Relaxed structures from a DFT study of 2H-MoSe2 (P63/mmc) with Br on 1.56% of the Se sites (5.0×10²⁰ cm⁻³); bulk layered crystal, periodic array of neutral dopants, at the undoped r2SCAN+rVV10 lattice

They can include metastable forms, forms that only their symmetry keeps from distorting, and reference structures, such as a clean host or a free molecule. Many lattices were held, and may come from another functional.

A doped cell (1 Br, 32 Mo and 63 Se atoms, net moment 0.3 μB), relaxed in r2SCAN+rVV10 on the undoped crystal's lattice:
96
Lattice="0 0 -13.0926 6.6107 -11.45 0 -13.2214 0 0" pbc="T T T"
Se -4.958 -10.496 -11.483
Se -1.652 -10.496 -11.481
Se 1.652 -10.496 -11.481
Se 4.958 -10.496 -11.483
Se -6.611 -7.633 -11.483
Se -3.305 -7.633 -11.482
Se 0 -7.633 -11.481
Se 3.305 -7.633 -11.482
Se -8.264 -4.77 -11.481
Se -4.958 -4.77 -11.481
Se -1.652 -4.771 -11.481
Se 1.652 -4.771 -11.481
Se -9.916 -1.909 -11.481
Se -6.611 -1.908 -11.481
Se -3.306 -1.909 -11.481
Se 0 -1.909 -11.482
Mo -6.611 -9.542 -9.822
Mo -3.306 -9.541 -9.821
Mo 0 -9.541 -9.82
Mo 3.306 -9.541 -9.821
Mo -8.264 -6.68 -9.821
Mo -4.958 -6.68 -9.821
Mo -1.652 -6.679 -9.819
Mo 1.652 -6.679 -9.819
Mo -9.917 -3.817 -9.82
Mo -6.611 -3.816 -9.82
Mo -3.304 -3.817 -9.82
Mo 0 -3.817 -9.819
Mo -11.569 -0.954 -9.821
Mo -8.263 -0.955 -9.82
Mo -4.959 -0.955 -9.82
Mo -1.652 -0.954 -9.821
Se -4.957 -10.496 -8.161
Se -1.652 -10.496 -8.159
Se 1.652 -10.496 -8.159
Se 4.957 -10.496 -8.161
Se -6.611 -7.632 -8.161
Se -3.306 -7.634 -8.159
Se 0 -7.633 -8.158
Se 3.306 -7.634 -8.159
Se -8.264 -4.771 -8.159
Se -4.958 -4.771 -8.159
Se -1.652 -4.771 -8.158
Se 1.652 -4.771 -8.158
Se -9.916 -1.909 -8.159
Se -6.611 -1.908 -8.158
Se -3.305 -1.909 -8.159
Se 0 -1.908 -8.159
Br -6.611 -9.542 -5.037
Se -3.287 -9.543 -4.939
Se 0 -9.541 -4.932
Se 3.287 -9.543 -4.939
Se -8.271 -6.662 -4.939
Se -4.95 -6.662 -4.939
Se -1.656 -6.681 -4.929
Se 1.656 -6.681 -4.929
Se -9.917 -3.817 -4.932
Se -6.611 -3.811 -4.934
Se -3.304 -3.817 -4.932
Se 0 -3.813 -4.929
Se -11.558 -0.97 -4.939
Se -8.259 -0.957 -4.934
Se -4.963 -0.957 -4.934
Se -1.663 -0.97 -4.939
Mo -4.929 -10.513 -3.279
Mo -1.652 -10.498 -3.272
Mo 1.652 -10.498 -3.272
Mo 4.929 -10.513 -3.279
Mo -6.611 -7.599 -3.279
Mo -3.317 -7.64 -3.271
Mo 0 -7.634 -3.269
Mo 3.317 -7.64 -3.271
Mo -8.262 -4.769 -3.272
Mo -4.96 -4.769 -3.272
Mo -1.653 -4.771 -3.269
Mo 1.653 -4.771 -3.269
Mo -9.913 -1.908 -3.272
Mo -6.611 -1.908 -3.27
Mo -3.308 -1.908 -3.272
Mo 0 -1.895 -3.271
Se -6.611 -9.542 -1.652
Se -3.308 -9.552 -1.608
Se 3.308 -9.552 -1.608
Se 0 -9.544 -1.607
Se -8.253 -6.677 -1.608
Se -4.968 -6.677 -1.608
Se -1.658 -6.682 -1.61
Se 1.658 -6.682 -1.61
Se -9.914 -3.816 -1.607
Se -6.611 -3.815 -1.607
Se -3.307 -3.816 -1.607
Se 0 -3.81 -1.61
Se -8.262 -0.955 -1.607
Se -4.96 -0.955 -1.607
Se -11.561 -0.947 -1.608
Se -1.66 -0.947 -1.608
